Relaxed structures: MnTiO3

Hydrostatic pressure was applied to MnTiO3. The atoms and the lattice relaxed at each pressure.

MnTiO3 (R3c), at 2 GPa, spin-polarized, relaxed in r2SCAN (VASP):
{"group": "R3c", "cell": {"a": 5.161, "c": 13.734}, "sites": [["Mn", "6a", 0, 0, 0.2204], ["O", "18b", 0.0101, 0.3859, 0.2707], ["Ti", "6a", 0, 0, 0.001]]}

MnTiO3 (R3c), at 2 GPa, spin-polarized, relaxed in PBEsol (VASP):
{"group": "R3c", "cell": {"a": 5.085, "c": 13.769}, "sites": [["Mn", "6a", 0, 0, 0.216], ["O", "18b", 0.0125, 0.377, 0.2717], ["Ti", "6a", 0, 0, 0.0026]]}

MnTiO3 (R3c), at 4 GPa, spin-polarized, relaxed in r2SCAN (VASP):
{"group": "R3c", "cell": {"a": 5.147, "c": 13.666}, "sites": [["Mn", "6a", 0, 0, 0.2206], ["O", "18b", 0.0106, 0.3858, 0.2706], ["Ti", "6a", 0, 0, 0.0013]]}

MnTiO3 (R3c), at 4 GPa, spin-polarized, relaxed in PBEsol (VASP):
{"group": "R3c", "cell": {"a": 5.068, "c": 13.715}, "sites": [["Mn", "6a", 0, 0, 0.2158], ["O", "18b", 0.013, 0.3764, 0.2716], ["Ti", "6a", 0, 0, 0.0029]]}

MnTiO3 (R3c), at 8 GPa, spin-polarized, relaxed in r2SCAN (VASP):
{"group": "R3c", "cell": {"a": 5.121, "c": 13.546}, "sites": [["Mn", "6a", 0, 0, 0.2211], ["O", "18b", 0.0113, 0.3855, 0.2703], ["Ti", "6a", 0, 0, 0.0017]]}

MnTiO3 (R3c), at 8 GPa, spin-polarized, relaxed in PBEsol (VASP):
{"group": "R3c", "cell": {"a": 5.034, "c": 13.622}, "sites": [["Mn", "6a", 0, 0, 0.2154], ["O", "18b", 0.0139, 0.3749, 0.2716], ["Ti", "6a", 0, 0, 0.0034]]}
